Relaxed structures: Rb3NbSe3Te

One point defect at a time was put into Rb3NbSe3Te: Te-on-Se antisite; Nb vacancy; Nb-on-Te antisite. The perfect cell has 32 atoms. Its lattice was held, and the atoms relaxed.

A neutral Te-on-Se antisite in Rb3NbSe3Te (R3m), 32-atom cell, relaxed in HSE06:
32
Lattice="-5.7045 9.8804 0 5.7045 9.8804 0 -5.7045 -3.2935 -10.9632" pbc="T T T"
Rb -5.711 -0.382 -10.886
Rb -2.525 5.137 -10.886
Se -5.705 7.649 -10.505
Se -7.638 10.997 -10.479
Se -3.772 10.997 -10.505
Nb -5.726 3.306 -8.602
Te 0.009 6.582 -8.537
Rb -8.206 8.383 -8.216
Rb -3.203 8.436 -8.222
Rb -5.658 12.796 -8.216
Se -5.737 1.077 -7.754
Se -7.669 4.428 -7.801
Se -3.801 4.43 -7.754
Nb 0.069 6.547 -5.866
Te -5.748 9.905 -5.797
Rb -3.207 1.852 -5.508
Rb -5.723 6.22 -5.428
Rb -2.544 11.727 -5.428
Se 0.079 4.317 -5.053
Se 2.005 7.653 -5.053
Te -2.03 7.759 -4.871
Nb -5.781 9.924 -3.114
Te -0.015 13.183 -3.05
Rb -2.424 4.891 -2.668
Rb 0.257 9.534 -2.668
Rb -3.171 15.005 -2.681
Se -2.018 1.165 -2.28
Se -5.792 7.699 -2.272
Se -3.859 11.047 -2.272
Nb -0.007 13.178 -0.37
Te 0.019 6.576 -0.321
Rb -3.154 8.408 -0.086

A neutral Te-on-Se antisite in Rb3NbSe3Te (R3m), 32-atom cell, relaxed in PBEsol:
32
Lattice="-5.5106 9.5446 0 5.5106 9.5446 0 -5.5106 -3.1815 -10.9624" pbc="T T T"
Rb -5.491 -0.396 -10.9
Rb -2.403 4.953 -10.9
Se -5.529 7.32 -10.5
Se -7.464 10.673 -10.492
Se -3.593 10.673 -10.5
Nb -5.52 3.187 -8.608
Te 0.01 6.357 -8.535
Rb -7.926 8.144 -8.201
Rb -3.108 8.157 -8.235
Rb -5.505 12.337 -8.201
Se -5.53 0.954 -7.758
Se -7.465 4.31 -7.797
Se -3.592 4.312 -7.758
Nb 0.065 6.325 -5.871
Te -5.539 9.561 -5.799
Rb -3.115 1.799 -5.472
Rb -5.55 5.976 -5.442
Rb -2.44 11.363 -5.442
Se 0.063 4.093 -5.043
Se 1.997 7.443 -5.043
Te -2.036 7.538 -4.894
Nb -5.553 9.569 -3.125
Te -0.016 12.735 -3.046
Rb -2.341 4.773 -2.656
Rb 0.207 9.185 -2.656
Rb -3.09 14.51 -2.69
Se -1.98 1.143 -2.269
Se -5.558 7.337 -2.286
Se -3.622 10.69 -2.286
Nb -0.02 12.738 -0.376
Te 0.016 6.354 -0.317
Rb -3.073 8.137 -0.042

A neutral Te-on-Se antisite in Rb3NbSe3Te (R3m), 32-atom cell, relaxed in r2SCAN:
32
Lattice="-5.6523 9.7901 0 5.6523 9.7901 0 -5.6523 -3.2634 -10.9687" pbc="T T T"
Rb -5.648 -0.382 -10.899
Rb -2.493 5.083 -10.899
Se -5.663 7.553 -10.505
Se -7.606 10.918 -10.488
Se -3.72 10.918 -10.505
Nb -5.669 3.273 -8.607
Te 0.009 6.521 -8.55
Rb -8.141 8.327 -8.217
Rb -3.173 8.358 -8.235
Rb -5.63 12.677 -8.217
Se -5.68 1.033 -7.755
Se -7.622 4.401 -7.802
Se -3.735 4.403 -7.755
Nb 0.071 6.486 -5.869
Te -5.691 9.813 -5.81
Rb -3.18 1.836 -5.494
Rb -5.689 6.158 -5.44
Rb -2.525 11.638 -5.44
Se 0.077 4.243 -5.049
Se 2.016 7.602 -5.049
Te -2.036 7.702 -4.874
Nb -5.714 9.826 -3.119
Te -0.016 13.063 -3.06
Rb -2.399 4.85 -2.665
Rb 0.252 9.443 -2.665
Rb -3.147 14.871 -2.688
Se -2.009 1.16 -2.27
Se -5.725 7.587 -2.275
Se -3.781 10.954 -2.275
Nb -0.015 13.062 -0.372
Te 0.018 6.516 -0.328
Rb -3.13 8.334 -0.07

A neutral Nb vacancy in Rb3NbSe3Te (R3m), 32-atom cell, spin-polarized, relaxed in HSE06:
31
Lattice="-5.7045 9.8804 0 5.7045 9.8804 0 -5.7045 -3.2935 -10.9632" pbc="T T T"
Rb -5.717 -0.336 -10.921
Rb -2.57 5.116 -10.921
Rb -8.983 5.184 -10.94
Se -5.768 7.685 -10.437
Se -7.702 11.032 -10.365
Se -3.837 11.03 -10.437
Te -0.105 6.645 -8.808
Nb -5.858 3.38 -8.543
Rb -3.187 8.425 -8.193
Rb -8.394 8.346 -8.124
Rb -5.723 12.974 -8.124
Se -7.82 4.513 -7.81
Se -5.902 1.164 -7.663
Se -3.961 4.526 -7.663
Te -5.682 9.865 -5.817
Se 0.047 6.557 -5.701
Rb -3.228 1.861 -5.489
Rb -6.116 6.217 -5.411
Rb -2.74 12.065 -5.411
Se 0.007 4.358 -4.84
Se 1.932 7.692 -4.84
Nb -5.703 9.877 -3.141
Te -0.082 13.219 -2.978
Rb -2.595 5.08 -2.635
Rb 0.005 9.585 -2.635
Rb -3.263 15.055 -2.534
Se -1.941 1.118 -2.33
Se -5.687 7.637 -2.325
Se -3.755 10.984 -2.325
Te -0.1 6.642 -0.266
Nb -0.078 13.217 -0.285

A neutral Nb vacancy in Rb3NbSe3Te (R3m), 32-atom cell, spin-polarized, relaxed in PBEsol:
31
Lattice="-5.5106 9.5446 0 5.5106 9.5446 0 -5.5106 -3.1815 -10.9624" pbc="T T T"
Rb -5.516 -0.338 -10.914
Rb -2.467 4.942 -10.914
Rb -8.695 5.018 -10.924
Se -5.587 7.354 -10.441
Se -7.525 10.705 -10.393
Se -3.654 10.703 -10.441
Te -0.1 6.419 -8.75
Nb -5.658 3.264 -8.548
Rb -3.108 8.155 -8.182
Rb -8.086 8.116 -8.116
Rb -5.563 12.486 -8.116
Se -7.619 4.397 -7.797
Se -5.695 1.043 -7.668
Se -3.752 4.408 -7.668
Se 0.094 6.307 -5.799
Te -5.497 9.535 -5.789
Rb -3.14 1.811 -5.459
Rb -5.88 5.982 -5.405
Rb -2.612 11.642 -5.405
Se -0.022 4.099 -4.87
Se 1.948 7.511 -4.87
Nb -5.518 9.547 -3.124
Te -0.079 12.77 -2.985
Rb -2.487 4.936 -2.635
Rb -0.01 9.227 -2.635
Rb -3.185 14.563 -2.578
Se -1.95 1.124 -2.299
Se -5.499 7.303 -2.305
Se -3.565 10.653 -2.305
Te -0.1 6.418 -0.261
Nb -0.086 12.774 -0.304

A neutral Nb vacancy in Rb3NbSe3Te (R3m), 32-atom cell, spin-polarized, relaxed in r2SCAN:
31
Lattice="-5.6523 9.7901 0 5.6523 9.7901 0 -5.6523 -3.2634 -10.9687" pbc="T T T"
Rb -5.672 -0.324 -10.933
Rb -8.899 5.136 -10.939
Rb -2.557 5.071 -10.933
Se -5.714 7.581 -10.442
Se -7.657 10.945 -10.373
Se -3.772 10.945 -10.442
Te -0.104 6.584 -8.814
Nb -5.801 3.347 -8.548
Rb -3.153 8.345 -8.18
Rb -8.316 8.285 -8.126
Rb -5.683 12.846 -8.126
Se -7.772 4.485 -7.805
Se -5.843 1.117 -7.665
Se -3.891 4.499 -7.665
Te -5.63 9.775 -5.817
Se 0.067 6.486 -5.723
Rb -3.199 1.845 -5.484
Rb -6.054 6.154 -5.412
Rb -2.706 11.953 -5.412
Se -0.002 4.275 -4.841
Se 1.947 7.651 -4.841
Nb -5.656 9.79 -3.132
Te -0.075 13.095 -2.992
Rb -2.577 5.077 -2.654
Rb -0.035 9.48 -2.654
Rb -3.233 14.918 -2.544
Se -1.955 1.127 -2.321
Se -5.642 7.538 -2.311
Se -3.699 10.904 -2.311
Te -0.1 6.582 -0.272
Nb -0.073 13.094 -0.29

A neutral Nb-on-Te antisite in Rb3NbSe3Te (R3m), 32-atom cell, spin-polarized, relaxed in HSE06:
{"group": "R3m", "cell": {"a": 11.409, "c": 32.89}, "sites": [["Nb", "3a", 0, 0, 0.0934], ["Nb", "3a", 0, 0, 0.3455], ["Nb", "3a", 0, 0, 0.5954], ["Nb", "3a", 0, 0, 0.8376], ["Nb", "3a", 0, 0, 0.9192], ["Rb", "9b", 0.1811, 0.3623, 0.6684], ["Rb", "9b", 0.1849, 0.3699, 0.1653], ["Rb", "9b", 0.1853, 0.3706, 0.4171], ["Rb", "9b", 0.1899, 0.3798, 0.9151], ["Se", "9b", 0.0967, 0.5484, 0.4865], ["Se", "9b", 0.1059, 0.5529, 0.2373], ["Se", "9b", 0.1074, 0.5537, 0.9867], ["Se", "9b", 0.1076, 0.5538, 0.7344], ["Te", "3a", 0, 0, 0.1748], ["Te", "3a", 0, 0, 0.427], ["Te", "3a", 0, 0, 0.677]]}

A neutral Nb-on-Te antisite in Rb3NbSe3Te (R3m), 32-atom cell, spin-polarized, relaxed in PBEsol:
{"group": "R3m", "cell": {"a": 11.021, "c": 32.887}, "sites": [["Nb", "3a", 0, 0, 0.0814], ["Nb", "3a", 0, 0, 0.1613], ["Nb", "3a", 0, 0, 0.4044], ["Nb", "3a", 0, 0, 0.6547], ["Nb", "3a", 0, 0, 0.9056], ["Rb", "9b", 0.0347, 0.5174, 0.6654], ["Rb", "9b", 0.0395, 0.5198, 0.917], ["Rb", "9b", 0.0399, 0.5199, 0.1678], ["Rb", "9b", 0.0467, 0.5233, 0.4183], ["Se", "9b", 0.2114, 0.4228, 0.8472], ["Se", "9b", 0.2148, 0.4297, 0.0957], ["Se", "9b", 0.2162, 0.4324, 0.598], ["Se", "9b", 0.2162, 0.4324, 0.347], ["Te", "3a", 0, 0, 0.3232], ["Te", "3a", 0, 0, 0.5735], ["Te", "3a", 0, 0, 0.8246]]}

A neutral Nb-on-Te antisite in Rb3NbSe3Te (R3m), 32-atom cell, spin-polarized, relaxed in r2SCAN:
{"group": "R3m", "cell": {"a": 11.305, "c": 32.906}, "sites": [["Nb", "3a", 0, 0, 0.08], ["Nb", "3a", 0, 0, 0.1624], ["Nb", "3a", 0, 0, 0.4046], ["Nb", "3a", 0, 0, 0.6547], ["Nb", "3a", 0, 0, 0.9061], ["Rb", "9b", 0.0309, 0.5154, 0.6652], ["Rb", "9b", 0.0371, 0.5186, 0.1678], ["Rb", "9b", 0.0374, 0.5187, 0.9166], ["Rb", "9b", 0.045, 0.5225, 0.4182], ["Se", "9b", 0.2136, 0.4272, 0.8472], ["Se", "9b", 0.2178, 0.4355, 0.0961], ["Se", "9b", 0.2187, 0.4374, 0.3469], ["Se", "9b", 0.2188, 0.4376, 0.5986], ["Te", "3a", 0, 0, 0.3229], ["Te", "3a", 0, 0, 0.573], ["Te", "3a", 0, 0, 0.8245]]}
